Relaxed structures: LaRu2GeSi

One point defect at a time was put into LaRu2GeSi: Ge-on-Si antisite; La vacancy. The perfect cell has 25 atoms. Its lattice was held, and the atoms relaxed.

A neutral Ge-on-Si antisite in LaRu2GeSi (I4mm), 25-atom cell, relaxed in r2SCAN:
{"group": "I4", "cell": {"a": 9.534, "c": 10.079}, "sites": [["Ge", "2a", 0, 0, 0.1659], ["Ge", "2a", 0, 0, 0.4398], ["Ge", "8c", 0.1001, 0.6999, 0.9345], ["La", "2a", 0, 0, 0.7997], ["La", "8c", 0.1002, 0.699, 0.3003], ["Ru", "4b", 0, 0.5, 0.0541], ["Ru", "8c", 0.1002, 0.2004, 0.5552], ["Ru", "8c", 0.1011, 0.2022, 0.0527], ["Si", "8c", 0.0999, 0.6996, 0.6565]]}

A neutral Ge-on-Si antisite in LaRu2GeSi (I4mm), 25-atom cell, relaxed in PBEsol:
{"group": "I4", "cell": {"a": 9.457, "c": 9.962}, "sites": [["Ge", "2a", 0, 0, 0.1684], ["Ge", "2a", 0, 0, 0.4376], ["Ge", "8c", 0.1002, 0.6998, 0.931], ["La", "2a", 0, 0, 0.8], ["La", "8c", 0.1001, 0.6992, 0.3006], ["Ru", "4b", 0, 0.5, 0.0539], ["Ru", "8c", 0.1004, 0.2007, 0.5554], ["Ru", "8c", 0.101, 0.202, 0.0523], ["Si", "8c", 0.1, 0.6995, 0.6598]]}

A neutral La vacancy in LaRu2GeSi (I4mm), 25-atom cell, relaxed in r2SCAN:
{"group": "I4", "cell": {"a": 9.534, "c": 10.079}, "sites": [["Ge", "2a", 0, 0, 0.6361], ["Ge", "8c", 0.1006, 0.7017, 0.1361], ["La", "8c", 0.1018, 0.698, 0.4999], ["Ru", "4b", 0, 0.5, 0.2545], ["Ru", "8c", 0.0987, 0.1992, 0.7532], ["Ru", "8c", 0.0988, 0.1986, 0.2567], ["Si", "2a", 0, 0, 0.3582], ["Si", "8c", 0.1013, 0.7004, 0.8556]]}

A neutral La vacancy in LaRu2GeSi (I4mm), 25-atom cell, relaxed in PBEsol:
{"group": "I4", "cell": {"a": 9.457, "c": 9.962}, "sites": [["Ge", "2a", 0, 0, 0.6327], ["Ge", "8c", 0.1004, 0.7023, 0.1325], ["La", "8c", 0.1007, 0.6983, 0.5003], ["Ru", "4b", 0, 0.5, 0.2543], ["Ru", "8c", 0.0988, 0.1988, 0.2568], ["Ru", "8c", 0.0988, 0.1993, 0.753], ["Si", "2a", 0, 0, 0.3614], ["Si", "8c", 0.1011, 0.7007, 0.8591]]}
